Computed properties of C2V3Mo (P-3m1)

This crystal was derived from CV2 (P-3m1) by replacing 25% of the V by Mo in an ordered pattern.

We optimised the atoms and lattice with plane-wave r2SCAN in our DFT code, keeping the symmetry. We then ran RPA@r2SCAN (VASP) on the result. For comparison we relaxed it with PBEsol (our DFT code).

Computing times, on virtual CPUs of a shared AMD EPYC server
Method | k-points | One run
r2SCAN (our DFT code) | 7×7×7 | 43 s on 1 CPU
PBEsol (our DFT code) | 7×7×7 | 27 s on 1 CPU
OFR2 (VASP) | 7×7×7 | not given
RPA@r2SCAN (VASP) | n/a | not given
One run is the wall time to compute the 12-atom cell from scratch, at fixed geometry with those k-points, plus any analysis of its bands, orbitals and charges, which differs between methods. The RPA's time for a cell covers about twenty starts of its program, on the primitive cell and several k-meshes, which count as one run.

The formation energy's elemental references include diamond-cubic C. The RPA's numerical error is about 5 meV per atom in a crystal with a clear gap and 15 in one without, or at times three times that, so it doesn't resolve smaller differences. The density of states is a broadened average over interpolated bands, and can be 20% or more from the value at the Fermi level itself.

The crystal is trigonal (P-3m1). Its primitive cell in extended XYZ format, in Å:
12
Lattice="0 0 4.5295 5.8538 0 0 -2.9269 5.0696 0" pbc="T T T"
C 0 0 0
C -1.463 2.535 0
C 2.927 0 0
C 1.463 2.535 0
V 0.005 1.693 1.129
V 2.922 1.693 1.129
V 1.463 4.219 1.129
V 1.463 0.85 3.401
V 0.005 3.377 3.401
V 2.922 3.377 3.401
Mo -1.463 4.225 1.196
Mo 4.39 0.845 3.333

At 0 K, r2SCAN finds no imaginary vibration at the zone centre. Its r2SCAN energy of mixing from CV2 and CMo2 in the P-3m1 structure is −17 meV/atom. In RPA@r2SCAN (VASP), at the r2SCAN geometry, this crystal's energy of mixing from CV2 and CMo2 in the P-3m1 structure is −17.3 meV/atom.

Property | Method and value
Formation energy (eV/atom) | r2SCAN gives −0.493, PBEsol gives −0.457, RPA@r2SCAN gives −0.410
Volume per atom (Å³) | r2SCAN gives 11.20, PBEsol gives 11.02
Bulk modulus (GPa) | PBEsol gives 247
Density of states within 0.4 eV of E_F (states/eV per atom) | r2SCAN gives 0.52, PBEsol gives 0.55

It has no band gap in r2SCAN, and the states at the Fermi level are mainly V d.